Trigonal W4V2CN5 from first principles

W4V2CN5 was built from Nb4V2CN5 (P3m1; itself made from NbN by substitution) by replacing Nb by W.

Method
Structure relaxed by r2SCAN in our DFT code. Relaxed separately: PBEsol (our DFT code).

Computing times, on virtual CPUs of a shared Intel Xeon server
Method | k-points | One run
r2SCAN (our DFT code) | 14×14×2 | 1.7 min on 1 CPU
PBEsol (our DFT code) | 14×14×2 | 58 s on 1 CPU
mBEEF (VASP) | 14×14×2 | not given
SCAN (VASP) | 14×14×2 | not given
HSE06 (our DFT code) | 13×13×2 | 89 s on 6 CPUs
PBEsol+DMFT (w2dynamics) | 16×16×2 | not given
One run is the wall time to compute the 12-atom cell from scratch, at fixed geometry with those k-points, plus any analysis of its bands, orbitals and charges, which differs between methods. DMFT's k-points and times are for primitive cells, which can have fewer atoms, and one run covers its bands and all the iterations of its loop.

The formation energy's elemental references include diamond-cubic C. The resistivity is only the part that phonons cause in a perfect, ordered crystal, by the Boltzmann equation with harmonic phonons and no thermal expansion. In tests, half of 74 compounds measured 1.1 to 2 times r2SCAN's value, or 1.2 to 2.1 times PBEsol's, in part from their defects. A quarter measured more, carbides often several times as much, and a few about a third less than was computed. Spin-orbit coupling is left out, and can matter with W: in tests with Ta, W, Re, Ir and Pt, leaving it out put the resistivity 4 to 36% low. The mean over directions is the inverse of the mean conductivity, and is near a polycrystal's value.

Structure
data_W4V2CN5
_symmetry_space_group_name_H-M 'P3m1'
_symmetry_Int_Tables_number 156
_cell_length_a 2.869
_cell_length_b 2.869
_cell_length_c 16.244
_cell_angle_alpha 90
_cell_angle_beta 90
_cell_angle_gamma 120
loop_
_atom_site_label
_atom_site_fract_x
_atom_site_fract_y
_atom_site_fract_z
C1 0 0 0.9976
N1 0 0 0.1694
N2 0 0 0.5007
N3 0 0 0.3378
N4 0 0 0.8283
N5 0 0 0.6662
V1 0.3333 0.6667 0.4191
V2 0.3333 0.6667 0.7479
W1 0.6667 0.3333 0.2562
W2 0.3333 0.6667 0.0809
W3 0.6667 0.3333 0.5835
W4 0.6667 0.3333 0.9124

Properties
Method | Formation energy (eV/atom) | Volume per atom (Å³) | Resistivity from phonons at 300 K (mean over directions), in μΩ cm | Bulk modulus (GPa)
r2SCAN | −0.455 | 9.65 | 37.6 | n/a
PBEsol | −0.519 | 9.50 | 29.8 | 376

It has no band gap in r2SCAN, and the states at the Fermi level are mainly W d and V d. It has none in HSE06 either. Dynamical mean-field theory (PBEsol+DMFT in w2dynamics; U = 5.8 eV and J = 0.64 eV on V d; a static U of 6 eV on N p) describes the paramagnet at 600 K. Such results depend on U and J, and some true Mott insulators stay metals. The paramagnet is a Fermi liquid. It has a mass enhancement of 1.2 and no large unscreened d moment.

Stability
At 0 K, r2SCAN finds no imaginary vibration in a supercell of 600 atoms.